Computed properties of Ti3MoCo2 (P4/mmm)

The starting structure is a calculated one from the Alexandria database (agm003435939).

The geometry is from r2SCAN (our DFT code, 500 eV cutoff) under symmetry constraints. Single-point runs followed with the hybrid HSE06 (our DFT code). Values from PBEsol (our DFT code) and the machine-learned potential MACE-MPA-0 follow a separate relaxation.

Computing times, on virtual CPUs of a shared Intel Xeon server
Method | k-points | One run
r2SCAN (our DFT code) | 13×13×4 | 81 s on 1 CPU
r2SCAN (VASP) | 13×13×4 | not given
PBEsol (our DFT code) | 13×13×4 | 72 s on 1 CPU
r2SCAN+rVV10 (our DFT code) | 13×13×4 | 65 s on 1 CPU
HSE06 (our DFT code) | 12×12×4 | 4.7 min on 6 CPUs
HISS (our DFT code) | 12×12×4 | 2.1 min on 6 CPUs
MACE-MPA-0 | n/a | under 1 s on 1 CPU
One run is the wall time to compute the 6-atom cell from scratch, at fixed geometry with those k-points, plus any analysis of its bands, orbitals and charges, which differs between methods.

The properties listed below are for a state with no moment on Co. HSE06 tends to make a metal's bands too wide and its moments too large, so a GGA is often nearer to measurement. The density of states is a broadened average over interpolated bands, and can be 20% or more from the value at the Fermi level itself.

data_Ti3MoCo2
_symmetry_space_group_name_H-M 'P4/mmm'
_symmetry_Int_Tables_number 123
_cell_length_a 3.04
_cell_length_b 3.04
_cell_length_c 8.986
_cell_angle_alpha 90
_cell_angle_beta 90
_cell_angle_gamma 90
loop_
_atom_site_label
_atom_site_fract_x
_atom_site_fract_y
_atom_site_fract_z
Ti1 0 0 0
Ti2 0 0 0.3256
Co1 0.5 0.5 0.1543
Mo1 0.5 0.5 0.5

Formation energy (eV/atom): r2SCAN gives −0.228, PBEsol gives −0.317, MACE-MPA-0 gives −0.298
Volume per atom (Å³): r2SCAN gives 13.84, PBEsol gives 13.54, MACE-MPA-0 gives 14.09
Bulk modulus (GPa): PBEsol gives 189, MACE-MPA-0 gives 165
Density of states at E_F (states/eV per atom): r2SCAN gives 0.86, HSE06 gives 0.63, PBEsol gives 0.88
Shear modulus (GPa): PBEsol gives 54, MACE-MPA-0 gives 47
Debye temperature from elasticity (K): PBEsol gives 382, MACE-MPA-0 gives 361

It has no band gap in r2SCAN, and the states at the Fermi level are mainly Co d and Ti d. It has none in HSE06 or HISS either. The force field EAM disagrees on the volume per atom, giving 15.12 Å³.

At 0 K, PBEsol finds no imaginary vibration at the zone centre.